Computed properties of Ag2HgSiS3Se (Cm)

The starting structure is a calculated one from the Open Quantum Materials Database.

We optimised the atoms and lattice with plane-wave PBEsol in VASP, keeping the symmetry. We then ran G0W0@PBE (VASP) on the result. For comparison we relaxed it with the machine-learned potential MACE-MPA-0.

Computing times, on virtual CPUs of a shared Intel Xeon server
Method | k-points | One run
PBEsol (VASP) | 5×5×4 | 2.3 min on 1 CPU
r2SCAN (VASP) | 5×5×4 | 4.4 min on 1 CPU
M11 (VASP) | 3×3×3 | 3.3 min on 12 CPUs
HSE06 (VASP) | 3×3×3 | 1.8 min on 12 CPUs
G0W0@PBE (VASP) | 2×2×2 | 5.9 min on 12 CPUs
evGW0@r2SCAN (VASP) | 2×2×2 | 13 min on 16 CPUs
MACE-MPA-0 | n/a | under 1 s on 1 CPU
One run is the wall time to compute the 8-atom cell from scratch, at fixed geometry with those k-points, plus any analysis of its bands, orbitals and charges, which differs between methods. Semilocal runs correct the energies, forces and stresses of HSE06 (VASP) for a coarse k-mesh, and a single run's time leaves them out.

The G0W0@PBE gap is rough, as its basis and k-mesh aren't fully converged. Spin-orbit coupling is left out of the properties listed below, though the crystal holds Hg. The formation energy's elemental references include the S8 molecule.

The crystal is monoclinic (Cm). Its primitive cell in extended XYZ format, in Å:
8
Lattice="4.0013 -3.9282 0.0127 4.0013 3.9282 0.0127 -3.9644 0 5.6966" pbc="T T T"
Si -1.9 0 2.962
S -0.167 0 1.708
S 2 2.215 4.264
S 2 -2.215 4.264
Se 4.351 0 1.487
Ag -0.043 -2.151 5.698
Ag -0.043 2.151 5.698
Hg 2.148 0 2.904

Property | PBEsol | G0W0@PBE | MACE-MPA-0
Band gap (eV) | 0.33 | 1.00 | n/a
Formation energy (eV/atom) | −0.316 | n/a | −0.315
Volume per atom (Å³) | 22.43 | n/a | 24.04
Bulk modulus (GPa) | 58 | n/a | 47
Harmonic-mean electron mass (m_e) | 0.117 | n/a | n/a

In PBEsol the gap is indirect; the valence edge is mainly S p, Ag d and Se p. The self-consistent evGW0@r2SCAN in the program VASP gives a band gap of 1.34 eV. M11 typically makes a semiconductor's gap 4.2 eV too wide. The hybrid M11 in the program VASP disagrees on the band gap, giving 5.85 eV. The hybrid HSE06 in the program VASP disagrees on the band gap, giving 1.41 eV.

At 0 K, PBEsol finds no imaginary vibration at the zone centre.